Relaxed structures from a DFT study of interstitial Ru in Pb2ZrTiO6 (R3m)

They can include metastable forms and reference structures, such as a clean host or a free molecule. Learned potentials proposed many of the starting structures, and made any amorphous part.

A periodic cell (O78Pb26RuTi13Zr13, charge +4, atomic moments summing to 1.9 μB), relaxed in r2SCAN:
131
Lattice="11.4679 -3.3105 4.7477 8.6009 1.6552 -9.4954 2.867 8.2762 9.4954" pbc="T T T"
O 9.988 2.46 -7.612
Ti 8.642 1.637 -6.263
O 7.185 0.843 -5.313
O 10.056 0.844 -5.308
O 12.928 0.88 -5.283
O 15.818 0.865 -5.29
O 8.542 3.326 -5.331
Pb 11.59 3.278 -4.798
Zr 17.259 0.013 -3.857
Zr 8.689 4.893 -3.896
Zr 11.534 0.003 -3.848
O 15.72 -0.899 -2.888
O 18.747 -0.896 -2.868
O 5.667 1.825 -2.919
O 11.441 1.769 -2.873
O 7.076 4.105 -2.872
O 10.167 4.096 -2.86
O 12.853 4.095 -2.872
O 13.018 -0.861 -2.843
O 17.211 1.745 -2.823
Pb 14.447 1.692 -2.552
Pb 8.79 1.553 -2.471
Pb 11.626 6.613 -2.463
Ti 14.373 -1.676 -1.526
Ti 5.858 3.197 -1.508
Ti 17.22 3.324 -1.49
Ti 11.474 3.35 -1.516
O 2.81 0.013 -0.563
O 14.398 -0.042 -0.563
O 4.375 2.38 -0.592
O 10.058 2.496 -0.56
O 12.898 2.479 -0.605
O 15.738 2.502 -0.592
O 11.455 4.982 -0.57
O 12.912 7.447 -0.574
O 8.65 0.007 -0.532
O 7.195 2.44 -0.547
O 18.582 2.496 -0.467
O 17.134 4.954 -0.506
O 10.051 7.464 -0.527
Pb 11.431 -0.072 -0.106
Pb 5.852 0.032 -0.052
Pb 17.37 0.039 -0.122
Pb 8.72 5.003 -0.052
Pb 14.518 4.989 -0.107
Pb 0.085 0.006 -0.025
Zr 14.214 1.605 0.673
Zr 2.952 1.62 0.861
Zr 8.668 1.686 0.888
Zr 11.51 6.633 0.868
O 12.798 0.749 1.807
O 2.864 3.451 1.825
O 11.493 -1.573 1.924
O 4.404 0.76 1.915
O 7.115 0.799 1.879
O 10.135 0.776 1.934
O 14.298 3.324 1.928
O 8.579 3.433 1.874
O 20.016 3.391 1.863
O 9.991 5.744 1.887
O 13.015 5.717 1.871
O 15.691 5.734 1.886
O 18.682 5.669 1.862
O 7.296 5.779 1.9
O 11.516 8.38 1.887
O 15.771 0.896 1.998
Pb 17.807 3.615 1.963
Pb 14.414 -1.654 2.302
Pb 8.621 -1.573 2.307
Pb 5.854 3.316 2.289
Pb 11.534 3.323 2.309
Pb 8.672 8.296 2.307
Pb 14.402 8.402 2.316
Ru 15.7 2.453 3.115
Ti 11.466 -0.027 3.181
Ti 8.636 4.984 3.249
Ti 14.236 5.115 3.2
Ti 5.786 0.021 3.261
Ti 20.191 5.029 3.282
O 18.649 4.148 4.145
O 10.09 -0.812 4.205
O 13.012 -0.686 4.193
O 17.165 1.592 4.249
O 5.779 1.679 4.185
O 11.641 1.679 4.18
O 15.702 4.046 4.184
O 4.275 4.117 4.213
O 10.02 4.077 4.18
O 7.168 4.173 4.171
O 12.861 4.244 4.178
O 8.649 6.612 4.219
O 14.362 6.646 4.202
O 20.074 6.652 4.167
Pb 8.608 1.678 4.723
Pb 17.312 6.626 4.697
Pb 5.832 6.658 4.691
Pb 11.49 6.703 4.733
Pb 13.91 1.452 4.802
Zr 5.781 3.335 5.62
Zr 11.42 3.397 5.625
Zr 8.63 8.302 5.621
Zr 17.266 3.289 5.655
O 7.275 2.419 6.62
O 12.992 2.441 6.562
O 17.164 5.076 6.577
O 4.402 7.372 6.627
O 7.106 7.415 6.646
O 12.819 7.466 6.649
O 9.976 2.436 6.669
O 15.721 2.516 6.746
O 5.736 5.062 6.656
O 11.449 5.098 6.668
O 10.12 7.448 6.66
Pb 14.475 4.911 7.018
Pb 11.491 0.009 7.064
Pb 8.632 5.054 7.067
Ti 14.428 1.665 7.996
Ti 5.745 6.633 7.991
Ti 11.502 6.616 8.022
O 12.859 0.871 8.896
O 14.237 3.313 8.941
O 18.632 5.718 8.893
O 10.021 5.838 8.945
O 15.782 5.765 8.918
O 7.16 5.793 8.951
O 12.907 5.812 8.972
Pb 11.704 3.304 9.334
Zr 8.598 5.036 10.375
Zr 14.386 4.964 10.384
O 12.819 4.067 11.368
O 8.651 6.732 11.429

A periodic cell (O78Pb26RuTi13Zr13), relaxed in r2SCAN:
131
Lattice="11.4679 -3.3105 4.7477 8.6009 1.6552 -9.4954 2.867 8.2762 9.4954" pbc="T T T"
O 9.941 2.449 -7.597
Ti 8.589 1.621 -6.249
O 7.151 0.843 -5.324
O 10.023 0.838 -5.295
O 12.889 0.85 -5.31
O 15.77 0.837 -5.326
O 8.556 3.312 -5.307
Pb 11.522 3.246 -4.784
Zr 11.469 -0.023 -3.865
Zr 17.187 -0.004 -3.867
Zr 8.673 4.94 -3.872
O 12.987 -0.922 -2.891
O 15.673 -0.86 -2.861
O 18.729 -0.833 -2.866
O 11.517 1.728 -2.859
O 5.795 1.762 -2.898
O 17.191 1.766 -2.892
O 10.126 4.038 -2.858
O 7.07 4.143 -2.887
O 12.818 4.082 -2.86
Pb 14.321 1.652 -2.45
Pb 8.577 1.643 -2.44
Pb 11.475 6.637 -2.437
Ti 17.185 3.319 -1.556
Ti 14.326 -1.659 -1.508
Ti 5.71 3.296 -1.523
Ti 11.47 3.315 -1.486
O 8.613 -0.012 -0.56
O 14.3 -0.007 -0.572
O 4.326 2.391 -0.567
O 7.181 2.438 -0.606
O 10.056 2.452 -0.56
O 12.902 2.481 -0.557
O 15.77 2.489 -0.562
O 18.615 2.464 -0.588
O 11.449 4.972 -0.571
O 17.158 4.975 -0.591
O 12.908 7.433 -0.575
O 2.837 -0.004 -0.546
O 10.07 7.49 -0.549
Pb 17.314 -0.004 -0.071
Pb 5.732 0.082 -0.058
Pb 11.455 0.063 -0.059
Pb 14.388 5.063 -0.066
Pb 8.561 5.018 -0.045
Zr 14.318 1.651 0.84
Zr 2.865 1.625 0.905
Zr 8.58 1.679 0.866
Zr 11.46 6.628 0.879
Pb 17.625 3.558 1.736
O 12.792 0.791 1.847
O 11.464 -1.532 1.868
O 15.809 0.694 1.924
O 4.381 0.766 1.883
O 7.062 0.803 1.869
O 10.101 0.793 1.877
O 8.563 3.431 1.858
O 14.262 3.42 1.925
O 20.177 3.408 1.892
O 9.96 5.736 1.885
O 15.712 5.733 1.856
O 7.271 5.808 1.86
O 13.012 5.789 1.858
O 18.772 5.849 1.899
O 11.49 8.39 1.882
O 2.895 3.372 1.965
Pb 8.55 -1.691 2.292
Pb 14.309 -1.642 2.333
Pb 5.7 3.344 2.3
Pb 11.434 3.333 2.311
Pb 8.464 8.22 2.278
Pb 14.324 8.255 2.317
Ru 15.737 2.455 3.111
Ti 11.396 -0.013 3.206
Ti 8.573 4.976 3.231
Ti 14.298 4.969 3.232
Ti 5.729 0.005 3.251
Ti 20.095 4.986 3.265
O 14.317 6.654 4.148
O 10.02 -0.823 4.173
O 12.899 -0.812 4.165
O 5.707 1.665 4.178
O 11.448 1.666 4.165
O 9.988 4.124 4.171
O 4.285 4.151 4.228
O 7.128 4.158 4.158
O 12.83 4.204 4.179
O 18.672 4.15 4.158
O 8.579 6.624 4.179
O 20.099 6.638 4.2
O 17.256 1.548 4.313
O 15.707 4.237 4.294
Pb 8.572 1.658 4.681
Pb 5.747 6.621 4.704
Pb 11.466 6.624 4.705
Pb 17.201 6.571 4.706
Pb 13.945 1.455 4.757
Zr 5.718 3.322 5.628
Zr 11.425 3.34 5.634
Zr 17.134 3.279 5.565
Zr 8.598 8.282 5.613
O 7.234 2.418 6.606
O 9.907 2.447 6.605
O 5.741 5.07 6.634
O 11.402 5.082 6.618
O 17.275 5.055 6.606
O 4.403 7.419 6.636
O 7.097 7.403 6.647
O 10.129 7.429 6.621
O 12.819 7.371 6.628
O 12.924 2.509 6.73
O 15.69 2.478 6.735
Pb 14.353 4.899 7.045
Pb 8.598 5.006 7.049
Pb 11.429 -0.046 7.085
Ti 14.354 1.649 8.009
Ti 5.724 6.637 7.995
Ti 11.47 6.633 7.991
O 12.884 0.825 8.935
O 12.865 5.734 8.925
O 7.146 5.781 8.94
O 10.007 5.811 8.903
O 15.761 5.754 8.895
O 18.618 5.782 8.928
O 14.283 3.297 8.994
Pb 11.662 3.36 9.386
Zr 8.616 5.032 10.358
Zr 14.362 4.991 10.377
O 12.846 4.117 11.384
O 8.605 6.739 11.384
Pb 14.309 4.967 14.222

A periodic cell (O78Pb26RuTi13Zr13, charge +1, atomic moments summing to 0.9 μB), relaxed in r2SCAN:
131
Lattice="11.4679 -3.3105 4.7477 8.6009 1.6552 -9.4954 2.867 8.2762 9.4954" pbc="T T T"
O 9.99 2.433 -7.639
Ti 8.647 1.661 -6.263
O 7.202 0.847 -5.329
O 10.07 0.848 -5.327
O 15.791 0.826 -5.317
O 12.914 0.863 -5.345
O 8.634 3.32 -5.347
Pb 11.51 3.293 -4.803
Zr 8.616 4.968 -3.956
Zr 11.519 -0.019 -3.9
Zr 17.254 0.016 -3.885
O 13.019 -0.875 -2.88
O 18.774 -0.858 -2.9
O 15.719 -0.84 -2.879
O 5.735 1.748 -2.89
O 11.481 1.768 -2.904
O 17.244 1.768 -2.888
O 7.1 4.09 -2.896
O 12.811 4.12 -2.905
O 10.073 4.076 -2.836
Pb 11.778 6.697 -2.559
Pb 14.467 1.591 -2.456
Pb 8.758 1.672 -2.489
Ti 5.749 3.31 -1.575
Ti 14.395 -1.665 -1.512
Ti 11.581 3.272 -1.547
Ti 17.229 3.331 -1.521
Pb 9.116 5.251 -0.704
O 2.927 0.006 -0.596
O 8.676 -0.008 -0.576
O 14.39 0 -0.585
O 7.169 2.401 -0.586
O 4.313 2.485 -0.618
O 10.101 2.464 -0.594
O 12.964 2.481 -0.593
O 15.821 2.469 -0.575
O 18.68 2.499 -0.611
O 11.483 4.967 -0.595
O 17.233 4.969 -0.573
O 10.043 7.446 -0.569
O 12.948 7.47 -0.586
Pb 11.511 0.013 -0.053
Pb 17.227 -0.017 -0.073
Pb 5.788 0.061 -0.061
Pb 14.442 4.978 -0.047
Ru 7.167 4.121 0.656
Zr 2.855 1.645 0.806
Zr 8.647 1.674 0.841
Zr 14.377 1.676 0.873
Zr 11.548 6.649 0.881
O 4.457 0.868 1.836
O 11.479 -1.558 1.872
O 7.166 0.704 1.861
O 15.864 0.74 1.855
O 10.149 0.76 1.853
O 12.862 0.761 1.859
O 2.985 3.403 1.854
O 14.391 3.421 1.869
O 20.049 3.36 1.92
O 10.052 5.741 1.874
O 15.746 5.746 1.851
O 18.747 5.726 1.854
O 13.051 5.752 1.86
O 11.494 8.397 1.864
O 8.664 3.376 1.975
O 7.28 5.793 1.965
Pb 14.394 -1.584 2.255
Pb 8.716 -1.519 2.262
Pb 17.33 3.43 2.257
Pb 11.459 3.465 2.268
Pb 8.703 8.23 2.286
Pb 14.4 8.27 2.303
Pb 5.392 3.121 2.358
Ti 5.799 -0.041 3.229
Ti 11.512 0.055 3.223
Ti 8.617 4.968 3.219
Ti 14.395 4.963 3.233
Ti 20.112 5.058 3.209
O 14.385 6.649 4.145
O 10.055 -0.792 4.152
O 12.924 -0.811 4.168
O 5.739 1.65 4.177
O 11.474 1.672 4.161
O 17.152 1.682 4.162
O 12.958 4.148 4.167
O 4.311 4.161 4.187
O 10.108 4.172 4.17
O 15.818 4.186 4.178
O 18.654 4.194 4.156
O 8.688 6.649 4.157
O 20.13 6.65 4.166
O 7.257 4.19 4.287
Pb 11.49 -3.291 4.688
Pb 8.687 1.704 4.669
Pb 14.41 1.692 4.689
Pb 5.823 6.608 4.662
Pb 11.483 6.612 4.691
Pb 17.262 6.604 4.704
Zr 5.819 3.298 5.606
Zr 11.518 3.328 5.595
Zr 17.247 3.326 5.599
Zr 8.654 8.274 5.607
O 7.269 2.412 6.642
O 12.993 2.376 6.609
O 9.97 2.465 6.592
O 15.672 2.513 6.606
O 5.683 5.041 6.63
O 11.515 5.065 6.616
O 17.244 5.083 6.609
O 4.406 7.368 6.604
O 7.121 7.351 6.583
O 10.151 7.381 6.623
O 12.856 7.422 6.613
Pb 11.473 0.039 7.008
Pb 8.707 4.986 7.02
Pb 14.424 4.995 7.033
Ti 14.334 1.704 7.978
Ti 5.811 6.641 7.976
Ti 11.527 6.638 7.979
O 12.925 0.83 8.905
O 14.335 3.316 8.921
O 7.213 5.787 8.901
O 10.092 5.78 8.916
O 12.945 5.785 8.911
O 15.808 5.788 8.911
O 18.674 5.782 8.914
Pb 11.529 3.367 9.419
Zr 8.652 5.002 10.343
Zr 14.384 4.988 10.359
O 12.837 4.081 11.343
O 8.57 6.738 11.366

A periodic cell (O78Pb26RuTi13Zr13, charge +3, atomic moments summing to 1 μB), relaxed in r2SCAN:
131
Lattice="11.4679 -3.3105 4.7477 8.6009 1.6552 -9.4954 2.867 8.2762 9.4954" pbc="T T T"
O 9.989 2.472 -7.627
Ti 8.642 1.646 -6.266
O 7.211 0.821 -5.325
O 10.073 0.853 -5.321
O 12.948 0.873 -5.293
O 8.578 3.327 -5.339
Pb 11.6 3.3 -4.805
Zr 11.538 0.023 -3.861
Zr 17.265 0.013 -3.861
Zr 8.697 4.9 -3.907
O 13.008 -0.901 -2.87
O 15.712 -0.871 -2.902
O 18.751 -0.905 -2.876
O 5.72 1.799 -2.912
O 11.464 1.772 -2.872
O 7.11 4.096 -2.878
O 10.183 4.102 -2.874
O 12.869 4.091 -2.88
O 17.212 1.754 -2.846
Pb 8.771 1.584 -2.466
Pb 14.461 1.709 -2.542
Pb 11.65 6.619 -2.469
Ti 14.38 -1.671 -1.534
Ti 5.852 3.213 -1.526
Ti 11.496 3.35 -1.515
Ti 17.235 3.332 -1.5
O 2.831 0.009 -0.563
O 8.659 0.014 -0.552
O 14.379 -0.024 -0.597
O 4.391 2.381 -0.589
O 7.205 2.446 -0.566
O 10.072 2.492 -0.57
O 12.914 2.491 -0.598
O 15.751 2.5 -0.614
O 11.481 4.988 -0.581
O 12.936 7.442 -0.58
O 18.583 2.487 -0.48
O 17.159 4.961 -0.527
O 10.078 7.477 -0.544
Pb 11.438 -0.033 -0.095
Pb 5.845 0.057 -0.057
Pb 17.315 0.09 -0.077
Pb 8.687 5.04 -0.055
Pb 14.494 4.994 -0.084
Pb 0.092 0.004 -0.029
Zr 14.256 1.601 0.697
Zr 2.949 1.63 0.855
Zr 8.671 1.702 0.882
Zr 11.534 6.627 0.868
O 12.802 0.755 1.797
O 20.019 3.398 1.847
O 2.851 3.453 1.814
O 11.495 -1.566 1.914
O 4.41 0.766 1.904
O 7.121 0.803 1.861
O 10.131 0.77 1.921
O 15.793 0.801 1.913
O 14.332 3.33 1.916
O 8.579 3.444 1.864
O 13.025 5.698 1.859
O 18.684 5.669 1.854
O 7.3 5.785 1.861
O 9.998 5.752 1.875
O 15.697 5.76 1.867
O 11.554 8.382 1.872
Pb 17.798 3.618 1.983
Pb 8.645 -1.552 2.298
Pb 14.426 -1.585 2.289
Pb 5.843 3.358 2.27
Pb 11.567 3.362 2.302
Pb 8.654 8.286 2.294
Pb 14.398 8.39 2.304
Ru 15.74 2.454 3.09
Ti 5.796 0.027 3.249
Ti 11.486 -0.008 3.193
Ti 8.639 4.99 3.231
Ti 14.303 5.09 3.237
Ti 20.205 5.033 3.276
O 18.684 4.148 4.14
O 7.16 4.19 4.15
O 7.238 -0.777 4.184
O 10.102 -0.801 4.201
O 13.024 -0.697 4.166
O 17.192 1.591 4.236
O 5.788 1.681 4.173
O 11.648 1.681 4.172
O 4.269 4.108 4.207
O 10.021 4.093 4.172
O 15.72 4.144 4.231
O 12.866 4.242 4.163
O 8.636 6.624 4.189
O 14.357 6.664 4.179
O 20.091 6.659 4.156
Pb 8.62 1.668 4.715
Pb 17.296 6.629 4.686
Pb 5.837 6.67 4.682
Pb 11.512 6.699 4.714
Pb 13.983 1.498 4.783
Zr 5.788 3.339 5.607
Zr 17.234 3.313 5.63
Zr 11.433 3.392 5.613
Zr 8.644 8.299 5.608
O 7.294 2.437 6.6
O 13.013 2.455 6.551
O 5.745 5.066 6.638
O 17.229 5.077 6.588
O 4.405 7.371 6.622
O 7.12 7.406 6.628
O 10.14 7.437 6.642
O 12.837 7.45 6.625
O 9.996 2.427 6.657
O 15.749 2.477 6.74
O 11.473 5.094 6.653
Pb 14.422 4.981 7.021
Pb 11.517 0.006 7.054
Pb 8.626 5.041 7.06
Ti 14.427 1.682 7.99
Ti 11.501 6.625 8.011
Ti 5.763 6.654 7.981
O 12.861 0.878 8.884
O 14.257 3.314 8.936
O 7.183 5.799 8.927
O 10.041 5.831 8.933
O 12.929 5.814 8.943
O 15.8 5.767 8.914
O 18.655 5.751 8.894
Pb 11.701 3.316 9.341
Zr 8.608 5.046 10.36
Zr 14.398 4.981 10.377
O 12.827 4.075 11.351
O 8.662 6.737 11.415

A periodic cell (O78Pb26RuTi13Zr13, charge +6, atomic moments summing to 1.9 μB), relaxed in r2SCAN:
131
Lattice="11.4679 -3.3105 4.7477 8.6009 1.6552 -9.4954 2.867 8.2762 9.4954" pbc="T T T"
O 9.836 2.565 -7.56
Ti 8.601 1.629 -6.247
O 12.954 0.73 -5.29
O 7.147 0.817 -5.318
O 10.048 0.966 -5.254
O 8.383 3.332 -5.323
Pb 11.495 3.232 -4.82
Zr 11.442 -0.004 -3.856
Zr 17.175 -0.023 -3.881
Zr 8.634 4.949 -3.888
O 18.649 -0.965 -2.892
O 11.611 1.758 -2.855
O 17.358 1.754 -2.873
O 12.718 4.235 -2.864
O 6.974 4.265 -2.888
O 12.892 -1.019 -2.849
O 15.606 -0.742 -2.821
O 5.885 1.768 -2.83
O 10.018 3.946 -2.846
Pb 11.526 6.611 -2.492
Pb 8.663 1.636 -2.45
Pb 14.335 1.651 -2.436
Ti 14.335 -1.633 -1.571
Ti 5.766 3.325 -1.522
Ti 11.486 3.317 -1.506
Ti 17.216 3.314 -1.496
O 2.764 0.028 -0.592
O 12.962 2.613 -0.563
O 11.308 4.988 -0.575
O 17.075 4.981 -0.554
O 12.925 7.407 -0.566
O 10.091 7.607 -0.551
O 8.471 0.007 -0.528
O 14.168 -0.025 -0.55
O 10.101 2.408 -0.538
O 15.83 2.399 -0.546
O 18.665 2.616 -0.525
O 7.272 2.684 -0.529
O 4.488 2.468 -0.354
Pb 5.776 -0.181 -0.171
Pb 8.669 4.855 -0.163
Pb 17.298 -0.054 -0.075
Pb 11.51 0.017 -0.067
Pb 14.352 4.922 -0.059
Zr 2.729 1.569 0.842
Zr 11.458 6.623 0.847
Zr 14.381 1.634 0.868
Zr 8.652 1.683 0.88
Zr 17.183 6.601 0.892
O 6.967 0.98 1.835
Pb 5.515 2.692 1.785
O 11.67 -1.552 1.876
O 5.888 -1.52 1.874
O 10.053 0.668 1.915
O 4.331 0.779 1.902
O 12.739 0.949 1.869
O 3.023 3.403 1.861
O 14.397 3.424 1.882
O 20.16 3.411 1.873
O 8.722 3.461 1.891
O 7.109 5.728 1.949
O 12.944 5.718 1.851
O 18.679 5.679 1.871
O 9.859 5.889 1.884
O 15.603 5.891 1.911
O 11.581 8.376 1.906
O 15.735 0.651 1.981
Pb 17.333 3.205 2.119
Pb 11.619 3.185 2.235
Pb 8.519 -1.707 2.268
Pb 14.258 -1.651 2.267
Pb 14.256 8.124 2.279
Pb 8.584 8.258 2.301
Ru 5.749 5.035 3.103
Ti 11.416 -0.011 3.227
Ti 8.804 4.999 3.207
Ti 14.291 4.95 3.216
Ti 20.097 4.974 3.216
Ti 5.703 -0.036 3.296
O 17.113 1.708 4.149
O 12.883 4.114 4.145
O 18.703 4.066 4.14
O 10.119 -0.905 4.213
O 7.235 -0.696 4.177
O 13.037 -0.645 4.163
O 5.594 1.652 4.194
O 11.383 1.655 4.178
O 7.121 4.199 4.158
O 4.358 4.293 4.204
O 15.742 4.308 4.238
O 8.556 6.636 4.178
O 19.952 6.647 4.165
O 14.155 6.657 4.17
O 10.057 4.237 4.267
Pb 14.322 1.454 4.567
Pb 8.616 1.592 4.703
Pb 11.558 6.545 4.7
Pb 22.806 6.538 4.657
Pb 17.155 6.667 4.654
Pb 5.79 7.101 4.842
Zr 17.194 3.459 5.369
Zr 11.474 3.285 5.612
Zr 8.705 8.281 5.626
Zr 5.732 3.281 5.682
O 7.208 2.327 6.615
O 13.03 2.357 6.569
O 11.631 5.045 6.647
O 17.357 5.102 6.557
O 4.365 7.337 6.568
O 7.034 7.517 6.606
O 9.91 2.552 6.657
O 5.837 5.043 6.696
O 10.071 7.294 6.676
O 12.753 7.513 6.666
O 15.836 2.518 6.771
Pb 11.314 -0.136 6.997
Pb 8.648 4.926 7.027
Pb 14.283 4.975 7.037
Ti 14.144 1.651 7.934
Ti 5.735 6.567 8.014
Ti 11.47 6.639 8.008
O 12.941 0.715 8.928
O 14.144 3.286 8.914
O 15.866 5.587 8.919
O 10.073 5.736 8.939
O 12.986 5.921 8.937
O 18.584 5.761 8.965
O 7.227 5.946 8.961
Pb 11.416 3.299 9.419
Zr 14.269 4.97 10.346
O 12.758 4.211 11.401

A periodic cell (O78Pb26RuTi13Zr13, charge +5, atomic moments summing to 2.8 μB), relaxed in r2SCAN:
131
Lattice="11.4679 -3.3105 4.7477 8.6009 1.6552 -9.4954 2.867 8.2762 9.4954" pbc="T T T"
O 9.909 2.574 -7.653
Ti 8.548 1.64 -6.281
O 10.183 0.976 -5.359
O 7.258 0.787 -5.277
O 8.623 3.306 -5.327
O 13.108 0.826 -5.106
Pb 11.395 3.119 -4.934
Zr 11.348 -0.072 -3.92
Zr 17.269 0.011 -3.877
Zr 8.611 4.95 -3.892
O 12.955 -0.868 -2.861
O 15.59 -0.697 -2.932
Pb 14.155 1.029 -2.936
O 5.874 1.743 -2.883
O 11.605 1.748 -2.896
O 17.271 1.808 -2.895
O 10.185 4.045 -2.931
O 7.08 4.149 -2.866
O 18.7 -0.946 -2.836
O 12.978 4.153 -2.746
Pb 8.433 1.535 -2.519
Pb 11.418 6.643 -2.474
Ru 14.364 3.393 -1.652
Ti 11.291 3.312 -1.574
Ti 17.422 3.33 -1.559
Ti 14.316 -1.709 -1.464
Ti 5.756 3.317 -1.514
O 2.768 -0.027 -0.566
O 8.442 0.009 -0.581
O 14.243 0.004 -0.586
O 4.365 2.425 -0.564
O 10.083 2.399 -0.57
O 7.209 2.573 -0.563
O 12.974 2.626 -0.561
O 15.736 2.565 -0.588
O 11.326 4.948 -0.595
O 17.237 4.968 -0.59
O 12.991 7.28 -0.596
O 10.108 7.549 -0.566
O 18.658 2.521 -0.514
Pb 11.498 -0.078 -0.087
Pb 17.213 -0.074 -0.053
Pb 5.85 -0.024 -0.076
Pb 8.519 4.951 -0.097
Pb 14.399 5.473 0.049
Zr 8.651 1.644 0.845
Zr 11.4 6.607 0.824
Zr 2.931 1.629 0.852
Zr 14.351 1.626 0.917
O 15.849 0.7 1.847
O 7.015 0.933 1.836
O 2.86 3.427 1.845
O 8.654 3.428 1.85
O 13.028 5.75 1.795
O 7.26 5.758 1.849
O 15.689 5.788 1.83
O 11.576 -1.543 1.865
O 10.064 0.699 1.897
O 12.753 0.889 1.854
O 20.195 3.395 1.885
O 18.711 5.682 1.905
O 9.928 5.842 1.903
O 11.666 8.375 1.866
O 4.33 0.721 1.97
O 14.398 3.373 1.955
Pb 5.865 3.163 2.131
Pb 8.489 8.162 2.239
Pb 14.191 8.259 2.242
Pb 8.641 -1.683 2.296
Pb 14.332 -1.664 2.297
Pb 11.538 3.243 2.251
Pb 17.229 3.308 2.272
Ti 5.758 -0.002 3.223
Ti 11.492 -0.01 3.226
Ti 14.339 4.914 3.239
Ti 8.645 4.959 3.199
Ti 20.074 4.985 3.249
O 12.97 -0.743 4.149
O 5.757 1.697 4.143
O 7.218 4.111 4.121
O 14.294 6.655 4.135
O 10.104 -0.869 4.202
O 7.298 -0.656 4.177
O 11.406 1.677 4.151
O 17.154 1.671 4.173
O 12.911 4.147 4.166
O 18.669 4.119 4.179
O 4.269 4.226 4.183
O 10.087 4.263 4.177
O 15.833 4.267 4.19
O 8.533 6.646 4.153
O 19.994 6.643 4.191
Pb 8.608 1.499 4.568
Pb 17.206 6.437 4.574
Pb 11.363 6.517 4.649
Pb 5.711 6.662 4.643
Pb 14.327 1.6 4.682
Zr 5.726 3.461 5.358
Zr 11.454 3.295 5.58
Zr 17.177 3.283 5.626
Zr 8.592 8.244 5.595
O 5.821 5.1 6.534
O 9.88 2.541 6.615
O 12.975 2.459 6.596
O 15.628 2.534 6.637
O 11.539 5.062 6.627
O 17.34 5.091 6.617
O 4.331 7.318 6.641
O 10.083 7.346 6.599
O 7.123 2.448 6.698
O 7.046 7.476 6.658
O 12.743 7.481 6.659
Pb 11.651 -0.139 6.973
Pb 14.232 4.828 7.013
Pb 8.624 4.936 7.037
Ti 5.734 6.655 7.9
Ti 14.302 1.651 7.956
Ti 11.477 6.604 7.975
O 12.883 0.828 8.884
O 14.229 3.333 8.915
O 7.109 5.703 8.944
O 15.821 5.722 8.948
O 10.009 5.8 8.899
O 12.919 5.881 8.95
O 18.698 5.894 8.919
Pb 11.544 3.249 9.444
Pb 2.923 8.272 9.424
Zr 8.71 4.982 10.358
Zr 14.321 4.963 10.368
O 12.789 4.163 11.39
O 8.747 6.74 11.392

A periodic cell (O36Pb12RuTi6Zr6, charge +5, net moment 3 μB), relaxed in HSE06:
61
Lattice="5.7339 -6.621 -4.7477 -2.867 8.2762 -4.7477 5.7339 6.621 4.7477" pbc="T T T"
O 4.041 2.62 -7.617
Pb 2.598 4.32 -7.563
Ti 2.844 1.545 -6.17
O 5.884 -1.634 -5.275
O 4.285 0.892 -5.252
O 1.52 5.898 -5.271
O 4.272 5.86 -5.264
O 2.718 3.289 -5.242
O 7.196 5.807 -5.234
O 4.603 -4.157 -4.973
Pb 0.192 3.16 -4.821
Pb 5.934 3.318 -4.802
Pb 2.658 8.549 -4.496
Zr 5.696 0.114 -4.057
Zr 2.936 4.855 -3.794
Zr 8.706 4.906 -3.773
O 5.934 1.784 -2.879
O 1.284 4.214 -2.868
O 4.073 9.133 -2.872
O 0.19 1.726 -2.788
O 7.055 4.202 -2.84
O 2.774 6.698 -2.797
O 8.533 6.734 -2.818
O 1.418 9.042 -2.786
O 4.411 -0.858 -2.681
O 7.131 -0.873 -2.707
O 4.341 4.035 -2.659
O 7.156 9.094 -2.736
Pb 0.278 6.503 -2.579
Pb 8.48 1.606 -2.511
Pb 5.912 6.448 -2.451
Pb 2.72 1.538 -2.435
Pb 2.78 11.442 -2.428
Ru 5.78 -1.63 -1.604
Ti 2.688 -1.679 -1.498
Ti 8.821 -1.65 -1.511
Ti -0.001 3.332 -1.481
Ti 5.73 3.281 -1.499
Ti 2.947 8.203 -1.381
O 1.642 2.646 -0.575
O 7.349 2.564 -0.589
O 2.826 -0.021 -0.499
O 8.689 -0.007 -0.515
O 5.846 4.923 -0.492
O 1.511 7.435 -0.467
O 7.175 7.423 -0.497
O 4.341 7.497 -0.476
O 2.768 9.907 -0.481
O 4.564 2.313 -0.384
O 4.348 12.391 -0.445
Pb 2.753 4.835 -0.146
Pb 8.455 4.768 -0.101
Pb 2.804 14.754 -0.091
Zr 8.518 1.583 0.836
Zr 2.784 1.688 0.894
Zr 5.717 6.588 0.906
O 2.953 3.439 1.917
O 8.663 3.386 1.933
O 7.308 5.747 1.947
O 4.224 5.79 1.983
O 4.298 10.588 2.131
